Monoclinic TiTaNbN3 from first principles

This crystal was modelled from TiTaNbN3 (Imm2; itself made from NbN by substitution) by rearranging the Nb and Ta atoms into a pattern of space group C2/m.

Method
Structure relaxed by r2SCAN in the program VASP. Relaxed separately: PBE (GPAW).

Computing times, on virtual CPUs of a shared server
Method | k-points | One run
r2SCAN (VASP) | 8×7×8 | not given
r2SCAN (GPAW) | 8×7×8 | 30 min on 8 CPUs
PBE (GPAW) | 8×7×8 | 13 min on 8 CPUs
rSCAN (VASP) | 8×7×8 | not given
One run is the wall time to compute the 12-atom cell from scratch, at fixed geometry with those k-points, plus any analysis of its bands, orbitals and charges, which differs between methods.

A machine-learned potential finds that this structure, once disturbed, distorts and gains at least 10 meV per atom. The density of states is a broadened average over interpolated bands, and can be 20% or more from the value at the Fermi level itself.

Structure
The crystal is monoclinic (C2/m). Its primitive cell in fractional coordinates:
a, b, c = 5.325, 5.318, 5.359 Å; α, β, γ = 80.34°, 119.79°, 109.74°
N 0.0003 0.0085 0.9868
N 0.4865 0.4915 0.9868
N 0.1512 0.4959 0.3008
N 0.6497 0.0041 0.3008
N 0.3357 0.0041 0.6728
N 0.8372 0.4959 0.6728
Ti 0.2434 0.75 0.9868
Ti 0.7434 0.25 0.9868
Nb 0.9137 0.75 0.3273
Nb 0.5732 0.75 0.6464
Ta 0.4176 0.25 0.3351
Ta 0.0693 0.25 0.6385

Properties
Formation energy (eV/atom): r2SCAN gives −1.405, PBE gives −1.210
Volume per atom (Å³): r2SCAN gives 10.33, PBE gives 10.39
Density of states within 0.4 eV of E_F (states/eV per atom): r2SCAN gives 0.42, PBE gives 0.45

It has no band gap in r2SCAN, and the states at the Fermi level are mainly Ti d, Nb d and Ta d. Local-orbital LDA in the program SIESTA disagrees on the formation energy, giving −1.893 eV/atom.

Experiment
A sample of this composition has been made, with a cell that fits Fm-3m (Zeng et al., 2025).

Stability
At 0 K, the machine-learned potential PET-MAD-S 1.6 finds it unstable, with imaginary vibration at the zone centre (down to 137i cm⁻¹). In r2SCAN another ordering, of space group C2/c, lies 16 meV/atom lower.